Relaxed structures: MgCd3Se2Te2

In MgCd3Se2Te2, one Te atom in 8 was replaced by P, Cl or Bi. All runs used one cell of 32 atoms, in which the atoms and the lattice relaxed.

MgCd3Se2Te2 (Cmm2), relaxed in r2SCAN+D3(BJ):
{"group": "Cmm2", "cell": {"a": 8.886, "b": 8.887, "c": 6.251}, "sites": [["Cd", "2a", 0, 0, 0.489], ["Cd", "4c", 0.25, 0.25, 0.0182], ["Mg", "2b", 0, 0.5, 0.4712], ["Se", "4d", 0.2474, 0.5, 0.2552], ["Te", "4e", 0, 0.2564, 0.7466]]}

P substituting for Te in MgCd3Se2Te2 (Cmm2), 1 in 8, relaxed in r2SCAN:
32
Lattice="0 8.8638 -6.2583 0 8.8701 6.2673 8.8605 0.0032 6.2628" pbc="T T T"
Se 2.259 8.851 -4.633
Te 0.044 6.59 -1.556
P 4.43 6.735 -1.606
Te 4.43 11.002 -1.587
Te 0.002 11.13 -1.579
Cd 2.465 6.65 -0.057
Cd 6.395 6.65 -0.057
Cd 2.233 2.208 0.131
Cd 2.229 11.09 0.147
Cd 6.632 11.09 0.147
Cd 2.194 15.505 0.146
Se 2.206 4.47 1.557
Se 6.654 4.47 1.557
Se 2.248 8.826 1.566
Se 6.612 8.826 1.566
Se 2.222 13.303 1.648
Se 6.638 13.303 1.648
Mg 0.015 4.45 2.941
Mg 4.43 8.884 2.945
Cd 4.43 4.42 3.04
Cd 0.016 8.845 3.049
Cd 8.844 8.845 3.049
Mg 4.43 17.557 3.091
Cd 4.43 13.542 3.245
Te 8.858 2.266 4.679
Te 4.43 6.702 4.688
Te 4.43 11.081 4.659
Te 8.817 15.46 4.711
Cd 6.666 6.641 6.405
Cd 6.627 11.078 6.399
Se 6.602 8.857 7.892
Mg 8.846 13.32 9.208

P substituting for Te in MgCd3Se2Te2 (Cmm2), 1 in 8, relaxed in PBEsol:
32
Lattice="0 8.7793 -6.2023 0 8.7849 6.2105 8.8094 0.0028 6.2064" pbc="T T T"
Se 2.228 8.77 -4.594
P 4.405 6.667 -1.576
Te 4.405 10.897 -1.567
Te 0.002 11.027 -1.556
Te 0.04 6.524 -1.53
Cd 2.443 6.586 -0.062
Cd 6.367 6.586 -0.062
Cd 2.222 2.187 0.126
Cd 2.216 10.984 0.142
Cd 6.594 10.984 0.142
Cd 2.185 15.357 0.142
Se 2.214 4.429 1.535
Se 6.596 4.429 1.535
Se 2.212 8.739 1.544
Se 6.598 8.739 1.544
Se 2.233 13.175 1.631
Se 6.576 13.175 1.631
Mg 0.015 4.409 2.896
Mg 4.405 8.798 2.897
Cd 4.405 4.38 3.024
Cd 0.016 8.76 3.037
Cd 8.793 8.76 3.037
Mg 4.405 17.381 3.055
Cd 4.405 13.411 3.227
Te 8.808 2.247 4.646
Te 4.405 10.973 4.621
Te 4.405 6.64 4.654
Te 8.769 15.309 4.681
Cd 6.625 6.578 6.345
Cd 6.588 10.972 6.336
Se 6.582 8.775 7.819
Mg 8.794 13.194 9.106

P substituting for Te in MgCd3Se2Te2 (Cmm2), 1 in 8, relaxed in r2SCAN+D3(BJ):
32
Lattice="0 8.8115 -6.225 0 8.8177 6.2339 8.8034 0.0031 6.2294" pbc="T T T"
Se 2.244 8.801 -4.609
P 4.402 6.702 -1.602
Te 4.402 10.933 -1.582
Te 0.003 11.067 -1.573
Te 0.045 6.546 -1.546
Cd 2.451 6.609 -0.054
Cd 6.352 6.609 -0.054
Cd 2.219 2.196 0.131
Cd 2.215 11.021 0.148
Cd 6.589 11.021 0.148
Cd 2.18 15.413 0.147
Se 2.192 4.446 1.549
Se 6.612 4.446 1.549
Se 2.232 8.77 1.559
Se 6.572 8.77 1.559
Se 2.212 13.222 1.64
Se 6.592 13.222 1.64
Mg 0.013 4.424 2.922
Mg 4.402 8.833 2.927
Cd 4.402 4.394 3.027
Cd 0.015 8.792 3.036
Cd 8.788 8.792 3.036
Mg 4.402 17.456 3.069
Cd 4.402 13.465 3.227
Te 4.402 11.016 4.629
Te 8.8 2.256 4.652
Te 4.402 6.666 4.663
Te 8.758 15.364 4.688
Cd 6.624 6.601 6.372
Cd 6.584 11.014 6.365
Se 6.559 8.807 7.85
Mg 8.79 13.242 9.156

P substituting for Te in MgCd3Se2Te2 (Cmm2), 1 in 8, relaxed in HSE06:
32
Lattice="0 8.8732 -6.3146 0 8.8763 6.3191 8.8155 0.0015 6.3169" pbc="T T T"
Se 2.247 8.861 -4.684
Te 0.051 6.601 -1.584
P 4.408 6.732 -1.632
Te 4.408 11.009 -1.607
Te 0.001 11.142 -1.6
Cd 2.455 6.654 -0.032
Cd 6.361 6.654 -0.032
Cd 2.22 2.21 0.13
Cd 2.217 11.099 0.14
Cd 6.598 11.099 0.14
Cd 2.177 15.52 0.148
Se 2.195 4.469 1.57
Se 6.62 4.469 1.57
Se 2.239 8.84 1.577
Se 6.576 8.84 1.577
Se 2.208 13.315 1.647
Se 6.607 13.315 1.647
Mg 0.012 4.448 2.975
Mg 4.408 8.898 2.981
Cd 4.408 4.415 3.072
Cd 0.013 8.861 3.076
Cd 8.802 8.861 3.076
Mg 4.408 17.57 3.119
Cd 4.408 13.54 3.26
Te 8.814 2.269 4.715
Te 4.408 6.704 4.721
Te 4.408 11.089 4.698
Te 8.765 15.477 4.735
Cd 6.595 11.086 6.449
Cd 6.638 6.647 6.462
Se 6.568 8.864 7.949
Mg 8.804 13.324 9.294

Cl substituting for Te in MgCd3Se2Te2 (Cmm2), 1 in 8, relaxed in r2SCAN:
32
Lattice="0 8.9328 -6.3372 0 8.9353 6.3406 8.8715 0.0012 6.3389" pbc="T T T"
Cd 0.001 8.961 -3.271
Te 0.016 2.283 -1.596
Te 0.091 6.666 -1.632
Te 4.436 11.021 -1.607
Cd 2.217 11.202 0.116
Cd 6.655 11.202 0.116
Cd 2.174 15.662 0.069
Cd 2.22 2.199 0.16
Cd 2.202 6.715 0.214
Cd 6.67 6.715 0.214
Se 2.213 4.454 1.619
Se 6.658 4.454 1.619
Se 2.277 8.966 1.611
Se 6.594 8.966 1.611
Se 2.177 13.449 1.6
Se 2.277 17.827 1.643
Mg 0.004 4.456 3.002
Mg 4.436 8.972 3.044
Cd 4.436 13.376 2.987
Cd 4.436 4.411 3.133
Mg 4.436 17.701 3.076
Cl 4.436 15.726 4.574
Te 4.436 6.741 4.721
Te 8.856 11.218 4.744
Te 8.781 15.601 4.709
Te 4.436 11.203 4.754
Cd 6.698 6.729 6.406
Cd 6.651 11.134 6.501
Se 6.695 4.516 7.938
Se 6.594 8.894 7.98
Mg 8.868 13.391 9.343
Cd 8.87 8.963 9.406

Cl substituting for Te in MgCd3Se2Te2 (Cmm2), 1 in 8, relaxed in PBEsol:
32
Lattice="0 8.8499 -6.2835 0 8.8511 6.2852 8.8174 0.0006 6.2843" pbc="T T T"
Te 0.017 2.261 -1.573
Te 0.074 6.601 -1.622
Te 4.409 10.922 -1.591
Cd 2.206 11.103 0.109
Cd 6.611 11.103 0.109
Cd 2.162 15.521 0.068
Cd 2.211 2.178 0.155
Cd 2.168 6.657 0.196
Cd 6.649 6.657 0.196
Se 2.226 4.42 1.59
Se 6.592 4.42 1.59
Se 2.245 8.884 1.586
Se 6.573 8.884 1.586
Se 2.181 13.327 1.581
Se 2.25 17.664 1.63
Mg 0.012 4.406 2.954
Cd 0.001 8.88 3.048
Mg 4.409 8.882 3.002
Cd 8.816 8.88 3.048
Cd 4.409 13.252 2.979
Cd 4.409 4.375 3.114
Mg 4.409 17.511 3.061
Cl 4.409 15.556 4.599
Te 4.409 6.677 4.691
Te 4.409 11.091 4.718
Te 8.8 11.112 4.713
Te 8.743 15.452 4.663
Cd 6.655 6.671 6.352
Cd 6.607 11.029 6.441
Se 6.637 4.477 7.865
Se 6.567 8.814 7.914
Mg 8.805 13.257 9.239

Cl substituting for Te in MgCd3Se2Te2 (Cmm2), 1 in 8, relaxed in r2SCAN+D3(BJ):
32
Lattice="0 8.8793 -6.2993 0 8.8821 6.3031 8.8119 0.0014 6.3012" pbc="T T T"
Te 0.016 2.272 -1.59
Te 0.107 6.624 -1.619
Te 4.406 10.944 -1.595
Cd 2.199 11.138 0.12
Cd 6.613 11.138 0.12
Cd 2.151 15.569 0.061
Cd 2.203 2.184 0.164
Cd 2.23 6.675 0.202
Cd 6.582 6.675 0.202
Se 2.202 4.429 1.61
Se 6.61 4.429 1.61
Se 2.264 8.913 1.602
Se 6.548 8.913 1.602
Se 2.161 13.373 1.592
Se 2.262 17.717 1.634
Mg 0.007 4.434 2.982
Mg 4.406 8.923 3.029
Cd 4.406 13.305 2.975
Cd 4.406 4.378 3.12
Cd 0.002 8.906 3.05
Cd 8.81 8.906 3.05
Mg 4.406 17.591 3.055
Cl 4.406 15.625 4.555
Te 4.406 6.702 4.691
Te 4.406 11.139 4.728
Te 8.796 11.155 4.713
Te 8.705 15.506 4.684
Cd 6.661 6.69 6.361
Cd 6.609 11.066 6.467
Se 6.651 4.494 7.891
Se 6.55 8.838 7.933
Mg 8.805 13.316 9.285

Cl substituting for Te in MgCd3Se2Te2 (Cmm2), 1 in 8, relaxed in HSE06:
32
Lattice="0 8.9491 -6.3538 0 8.9494 6.354 8.8867 0.0001 6.3539" pbc="T T T"
Cd 0.008 8.978 -3.267
Te 0.013 2.289 -1.596
Te 0.08 6.674 -1.638
Te 4.443 11.043 -1.618
Cd 2.225 11.217 0.109
Cd 6.661 11.217 0.109
Cd 2.183 15.687 0.068
Cd 2.228 2.206 0.15
Cd 2.161 6.725 0.241
Cd 6.725 6.725 0.241
Se 2.214 4.453 1.63
Se 6.672 4.453 1.63
Se 2.272 8.987 1.621
Se 6.615 8.987 1.621
Se 2.184 13.468 1.599
Se 2.274 17.863 1.635
Mg 4.443 8.982 3.047
Mg 0.002 13.407 3.013
Cd 4.443 13.395 2.992
Cd 4.443 4.424 3.144
Mg 4.443 17.739 3.066
Cl 4.443 15.757 4.525
Te 4.443 6.755 4.733
Te 8.807 15.623 4.716
Te 4.443 11.217 4.756
Te 8.873 11.238 4.758
Cd 6.703 6.738 6.422
Cd 6.659 11.156 6.504
Se 6.702 4.519 7.953
Se 6.613 8.914 7.989
Mg 8.885 4.458 9.367
Cd 8.878 8.979 9.441

Bi substituting for Te in MgCd3Se2Te2 (Cmm2), 1 in 8, spin-polarized, relaxed in r2SCAN:
32
Lattice="0 8.9997 -6.3917 0 8.9866 6.3732 8.7901 -0.0066 6.3825" pbc="T T T"
Cd 0.03 8.989 -3.249
Te 0.009 11.298 -1.657
Te 0.151 6.695 -1.611
Te 4.395 11.18 -1.633
Cd 2.183 2.273 0.096
Cd 2.189 11.203 0.109
Cd 6.601 11.203 0.109
Cd 2.134 15.708 0.08
Cd 2.34 6.718 0.255
Cd 6.45 6.718 0.255
Se 2.161 13.46 1.552
Se 2.173 4.465 1.668
Se 6.617 4.465 1.668
Se 2.221 8.998 1.657
Se 6.569 8.998 1.657
Mg 0.037 13.49 3.015
Mg 4.395 9.002 3.063
Cd 4.395 13.493 3.102
Cd 4.395 4.487 3.187
Bi 4.395 15.871 4.592
Te 4.395 11.194 4.749
Te 4.395 6.797 4.774
Te 8.639 15.682 4.762
Cd 6.656 6.709 6.471
Cd 6.607 11.26 6.469
Se 6.63 4.46 7.944
Se 2.183 8.994 7.915
Se 6.607 8.994 7.915
Mg 4.395 9.107 9.251
Mg 8.754 4.49 9.407
Cd 8.76 8.976 9.516
Te 8.781 11.285 11.107

Bi substituting for Te in MgCd3Se2Te2 (Cmm2), 1 in 8, spin-polarized, relaxed in PBEsol:
32
Lattice="0 8.8663 -6.3453 0 8.8532 6.3267 8.772 -0.0065 6.336" pbc="T T T"
Cd 0.023 8.859 -3.211
Te 0.103 6.595 -1.588
Te 4.386 10.989 -1.605
Te 0.011 11.137 -1.625
Cd 2.178 2.237 0.092
Cd 2.185 11.036 0.107
Cd 6.587 11.036 0.107
Cd 2.15 15.477 0.076
Cd 2.305 6.617 0.208
Cd 6.467 6.617 0.208
Se 2.189 8.861 1.64
Se 6.583 8.861 1.64
Se 2.183 13.265 1.551
Se 2.185 4.399 1.651
Se 6.587 4.399 1.651
Mg 4.386 8.871 3.004
Mg 0.031 13.292 2.976
Cd 4.386 13.314 3.086
Cd 4.386 4.406 3.157
Bi 4.386 15.653 4.623
Te 8.761 2.271 4.72
Te 4.386 6.693 4.74
Te 4.386 11.039 4.729
Te 8.669 15.449 4.739
Cd 6.622 6.611 6.421
Cd 6.594 11.091 6.419
Se 6.589 4.399 7.896
Se 2.156 8.857 7.865
Se 6.616 8.857 7.865
Mg 4.386 8.948 9.153
Mg 8.741 4.426 9.322
Cd 8.749 8.845 9.461

Bi substituting for Te in MgCd3Se2Te2 (Cmm2), 1 in 8, spin-polarized, relaxed in r2SCAN+D3(BJ):
32
Lattice="0 8.9486 -6.3553 0 8.9358 6.3373 8.7317 -0.0064 6.3463" pbc="T T T"
Cd 0.032 8.936 -3.224
Te 0.011 11.239 -1.652
Te 0.16 6.654 -1.599
Te 4.366 11.109 -1.624
Cd 2.165 2.264 0.098
Cd 2.173 11.134 0.112
Cd 6.559 11.134 0.112
Cd 2.115 15.617 0.077
Cd 2.338 6.679 0.257
Cd 6.394 6.679 0.257
Se 2.149 13.382 1.54
Se 2.16 4.439 1.662
Se 6.572 4.439 1.662
Se 2.204 8.945 1.651
Se 6.528 8.945 1.651
Mg 4.366 8.954 3.046
Mg 0.039 13.418 2.997
Cd 4.366 13.416 3.084
Cd 4.366 4.461 3.179
Bi 4.366 15.791 4.555
Te 4.366 6.765 4.747
Te 4.366 11.132 4.723
Te 8.571 15.589 4.738
Cd 6.616 6.669 6.432
Cd 6.566 11.2 6.435
Se 6.582 4.433 7.896
Se 2.165 8.942 7.865
Se 6.567 8.942 7.865
Mg 4.366 9.063 9.186
Mg 8.693 4.469 9.352
Cd 8.699 8.923 9.468
Te 8.721 11.227 11.041

Bi substituting for Te in MgCd3Se2Te2 (Cmm2), 1 in 8, spin-polarized, relaxed in HSE06:
32
Lattice="0 9.0008 -6.4042 0 8.9901 6.3891 8.8017 -0.0054 6.3966" pbc="T T T"
Cd 0.032 8.995 -3.255
Te 0.008 11.3 -1.656
Te 0.151 6.698 -1.616
Te 4.401 11.182 -1.635
Cd 2.188 2.272 0.094
Cd 2.193 11.211 0.105
Cd 6.609 11.211 0.105
Cd 2.138 15.717 0.077
Cd 2.326 6.724 0.263
Cd 6.476 6.724 0.263
Se 2.161 13.466 1.557
Se 2.177 4.467 1.672
Se 6.625 4.467 1.672
Se 2.224 9.005 1.664
Se 6.578 9.005 1.664
Mg 0.036 13.492 3.029
Mg 4.401 9.002 3.075
Cd 4.401 13.485 3.101
Cd 4.401 4.487 3.195
Bi 4.401 15.86 4.606
Te 4.401 6.797 4.786
Te 4.401 11.196 4.762
Te 8.651 15.688 4.773
Cd 6.664 6.716 6.481
Cd 6.614 11.262 6.483
Se 2.188 8.998 7.936
Se 6.614 8.998 7.936
Se 6.641 4.465 7.962
Mg 4.401 9.1 9.284
Mg 8.765 4.492 9.433
Cd 8.769 8.984 9.539
Te 8.794 11.29 11.137
